Relaxed structures: BiSbSTe2

Biaxial strain was applied to BiSbSTe2 in the (0001) plane. Positive strain is tensile. The atoms and the rest of the lattice relaxed, so that the only stress is the imposed one.

BiSbSTe2 (R3m), -2.4% biaxial strain in the (0001) plane, relaxed in PBE+D3(BJ) (VASP):
{"group": "R3m", "cell": {"a": 4.096, "c": 29.681}, "sites": [["Bi", "3a", 0, 0, 0.5981], ["S", "3a", 0, 0, 0.7853], ["Sb", "3a", 0, 0, 0.4072], ["Te", "3a", 0, 0, 0.0072], ["Te", "3a", 0, 0, 0.2022]]}

BiSbSTe2 (R3m), -1.2% biaxial strain in the (0001) plane, relaxed in PBE+D3(BJ) (VASP):
{"group": "R3m", "cell": {"a": 4.147, "c": 29.295}, "sites": [["Bi", "3a", 0, 0, 0.4021], ["S", "3a", 0, 0, 0.2146], ["Sb", "3a", 0, 0, 0.5925], ["Te", "3a", 0, 0, 0.7981], ["Te", "3a", 0, 0, 0.9927]]}

BiSbSTe2 (R3m), +1.2% biaxial strain in the (0001) plane, relaxed in PBE+D3(BJ) (VASP):
{"group": "R3m", "cell": {"a": 4.247, "c": 28.532}, "sites": [["Bi", "3a", 0, 0, 0.4024], ["S", "3a", 0, 0, 0.2147], ["Sb", "3a", 0, 0, 0.5919], ["Te", "3a", 0, 0, 0.7985], ["Te", "3a", 0, 0, 0.9925]]}

BiSbSTe2 (R3m), +2.4% biaxial strain in the (0001) plane, relaxed in PBE+D3(BJ) (VASP):
{"group": "R3m", "cell": {"a": 4.298, "c": 28.127}, "sites": [["Bi", "3a", 0, 0, 0.5973], ["S", "3a", 0, 0, 0.7853], ["Sb", "3a", 0, 0, 0.4085], ["Te", "3a", 0, 0, 0.0076], ["Te", "3a", 0, 0, 0.2013]]}

BiSbSTe2 (R3m), +2.4% biaxial strain in the (0001) plane, other dimensions held, relaxed in PBE+D3(BJ) (VASP):
{"group": "R3m", "cell": {"a": 4.298, "c": 28.922}, "sites": [["Bi", "3a", 0, 0, 0.5986], ["S", "3a", 0, 0, 0.7831], ["Sb", "3a", 0, 0, 0.4074], ["Te", "3a", 0, 0, 0.0072], ["Te", "3a", 0, 0, 0.2037]]}
